NiAsTe (P3m1)

NiAsTe was derived from NiSbTe (P3m1) by replacing Sb by As.

Our DFT code relaxed the cell in rVV10, with our DFT code's soft PAW datasets, plane waves to 420 eV, Gaussian smearing of 0.1 eV. That geometry also served for the hybrid HSE06 (our DFT code). A copy was also relaxed with r2SCAN+rVV10 (our DFT code) and BEEF-vdW (VASP).

Computing times, on virtual CPUs of a shared AMD EPYC server
Method | k-points | One run
rVV10 (our DFT code) | 10×10×7 | 21 s on 1 CPU
BEEF-vdW (VASP) | 10×10×7 | not given
r2SCAN+rVV10 (our DFT code) | 10×10×7 | 23 s on 1 CPU
r2SCAN+SOC (VASP) | 10×10×7 | not given
HSE06 (our DFT code) | 8×8×6 | 52 s on 2 CPUs
RPA@r2SCAN (VASP) | n/a | not given
PBEsol+DMFT (w2dynamics) | 16×16×10 | not given
One run is the wall time to compute the 3-atom cell from scratch, at fixed geometry with those k-points, plus any analysis of its bands, orbitals and charges, which differs between methods. The RPA's time for a cell covers about twenty starts of its program, on the primitive cell and several k-meshes, which count as one run. DMFT's k-points and times are for primitive cells, which can have fewer atoms, and one run covers its bands and all the iterations of its loop.

rVV10: This metal's shear constants change too much with the k-mesh or smearing to give. The properties listed below are for a state with no moment on Ni. The Fermi velocity is from interpolated bands, which at times puts it 10 to 20% too low. HSE06 tends to make a metal's bands too wide and its moments too large, so a GGA is often nearer to measurement. BEEF-vdW is a GGA with nonlocal correlation for dispersion forces, fitted with surface chemistry in mind. The density of states is a broadened average over interpolated bands, and can be 20% or more from the value at the Fermi level itself. The geometry comes from the rVV10 functional, which tends to make lattice constants too large, by up to about 3%.

The crystal is trigonal (P3m1). Its primitive cell in extended XYZ format, in Å:
3
Lattice="3.8084 0 0 -1.9042 3.2982 0 0 0 5.0238" pbc="T T T"
Ni 0 0 0.109
As 0 2.199 1.172
Te 1.904 1.099 3.778

Property | Method and value
Formation energy (eV/atom) | rVV10 gives −0.101, r2SCAN+rVV10 gives −0.153, BEEF-vdW gives −0.110
Volume per atom (Å³) | rVV10 gives 21.03, r2SCAN+rVV10 gives 19.66, BEEF-vdW gives 21.18
Bulk modulus (GPa) | rVV10 gives 53, r2SCAN+rVV10 gives 57, BEEF-vdW gives 40
Density of states at E_F (states/eV per atom) | rVV10 gives 0.45, HSE06 gives 0.33, r2SCAN+rVV10 gives 0.37, BEEF-vdW gives 0.43
Highest phonon at Γ (cm⁻¹) | rVV10 gives 217, r2SCAN+rVV10 gives 245, BEEF-vdW gives 226
Mean Fermi velocity (10⁵ m/s) | rVV10 gives 6.8, HSE06 gives 8.7, r2SCAN+rVV10 gives 7.9, BEEF-vdW gives 6.8

It has no band gap in rVV10, and the states at the Fermi level are mainly Te p, As p and Ni d. It has none in HSE06 either. Dynamical mean-field theory (PBEsol+DMFT in w2dynamics; U = 8.5 eV and J = 0.93 eV on Ni d; a static U of 2 eV on As p and 2 eV on Te p) describes the paramagnet at 600 K. Such results depend on U and J, and some true Mott insulators stay metals. The paramagnet is a Fermi liquid. It has a mass enhancement of 1.1 and no large unscreened d moment.

At 0 K, rVV10 finds no imaginary vibration at the zone centre. The RPA's numerical error is about 5 meV per atom in a crystal with a clear gap and 15 in one without, or at times three times that, so it doesn't resolve smaller differences. Its formation energies count from magnetic elements whose own energies can be 0.1 to 0.2 eV per atom off. In RPA@r2SCAN (VASP), at the rVV10 geometry and so with some strain energy, this crystal's formation energy from the elements is −0.113 eV/atom.